Relaxed structures: ZrNi

The outermost plane of Ni on both faces of a (001) film of ZrNi was replaced by Al, Si or Pt. The film has 8 atoms in its cell. They relaxed, at the in-plane lattice that an earlier step gave it.

A (001) film of ZrNi, about 8 Å thick, relaxed in PBE (GPAW):
8
Lattice="5.2596 0 0 -1.0362 3.1347 0 0 0 19.1123" pbc="T T F"
Ni 0.814 0.269 6.587
Zr 3.487 1.153 6.619
Zr 0.825 2.011 8.509
Ni 3.445 2.877 8.526
Ni 0.778 0.257 10.587
Zr 3.398 1.123 10.603
Zr 0.736 1.982 12.493
Ni 3.41 2.866 12.525

A (001) film of ZrNi, about 8 Å thick, with Al for the outermost Ni, relaxed in PBE (GPAW):
8
Lattice="5.2596 0 0 -1.0362 3.1347 0 0 0 18.9479" pbc="T T F"
Al 0.703 0.232 6.109
Zr 3.348 1.107 6.62
Ni 3.564 2.917 8.421
Zr 0.865 2.025 8.52
Zr 3.358 1.11 10.428
Ni 0.659 0.218 10.527
Zr 0.876 2.028 12.328
Al 3.52 2.902 12.839

A (001) film of ZrNi, about 8 Å thick, with Si for the outermost Ni, relaxed in PBE (GPAW):
8
Lattice="5.2596 0 0 -1.0362 3.1347 0 0 0 18.9479" pbc="T T F"
Si 0.671 0.222 6.345
Zr 3.311 1.094 6.53
Ni 3.501 2.896 8.407
Zr 0.839 2.016 8.532
Zr 3.384 1.119 10.416
Ni 0.722 0.239 10.541
Zr 0.913 2.04 12.418
Si 3.552 2.913 12.603

A (001) film of ZrNi, about 8 Å thick, with Pt for the outermost Ni, relaxed in PBE (GPAW):
8
Lattice="5.2596 0 0 -1.0362 3.1347 0 0 0 18.9479" pbc="T T F"
Pt 0.831 0.275 6.357
Zr 3.452 1.141 6.448
Zr 0.817 2.009 8.464
Ni 3.402 2.863 8.459
Ni 0.821 0.272 10.489
Zr 3.406 1.126 10.484
Zr 0.771 1.994 12.5
Pt 3.393 2.86 12.591
